Computed properties of Na3ClI2 (P-3m1)

The starting structure is that of K3BrI2 (P-3m1), with Br replaced by Cl and K replaced by Na.

Structure relaxed by PBE in the program VASP. Also run on that structure: G0W0@LDA (ABINIT) and r2SCAN (Quantum ESPRESSO). Relaxed separately: the machine-learned potential SevenNet-0.

The G0W0@LDA gap is rough, as its k-mesh is coarse. Spin-orbit coupling is left out of the properties listed below, though the crystal holds I. The formation energy's elemental references include the I2 molecule.

Property | Method and value
Band gap (eV) | PBE gives 3.29, G0W0@LDA gives 5.22, r2SCAN gives 4.02
Formation energy (eV/atom) | PBE gives −1.499, SevenNet-0 gives −1.532
Volume per atom (Å³) | PBE gives 30.55, SevenNet-0 gives 30.53
Mean static permittivity | PBE gives 8.3
Bulk modulus (GPa) | PBE gives 18, SevenNet-0 gives 17
Harmonic-mean electron mass (m_e) | PBE gives 0.329, r2SCAN gives 0.351
Harmonic-mean hole mass (m_e) | PBE gives 0.85, r2SCAN gives 0.93
Mean electronic permittivity | PBE gives 3.11

In PBE the gap is direct; the valence edge is mainly I p; the conduction edge is mainly Na s and I s. Local-orbital LDA in the program SIESTA disagrees on the volume per atom, giving 27.06 Å³.

At 0 K, PBE finds no imaginary vibration at the zone centre.

data_Na3ClI2
_symmetry_space_group_name_H-M 'P-3m1'
_symmetry_Int_Tables_number 164
_cell_length_a 4.419
_cell_length_b 4.419
_cell_length_c 10.835
_cell_angle_alpha 90
_cell_angle_beta 90
_cell_angle_gamma 120
loop_
_atom_site_label
_atom_site_fract_x
_atom_site_fract_y
_atom_site_fract_z
Na1 0 0 0.5
Na2 0.6667 0.3333 0.1408
Cl1 0 0 0
I1 0.3333 0.6667 0.3205

Computing times, on virtual CPUs of a shared server
Method | k-points | One run
PBE (VASP) | 7×7×2 | not given
r2SCAN (Quantum ESPRESSO) | 7×7×2 | 9.5 min on 2 CPUs
HSE06@PBE (GPAW) | 4×4×1 | not given
G0W0@LDA (ABINIT) | 3×3×1 | not given
SevenNet-0 | n/a | under 1 s on 1 CPU
One run is the wall time to compute the 6-atom cell from scratch, at fixed geometry with those k-points, plus any analysis of its bands, orbitals and charges, which differs between methods.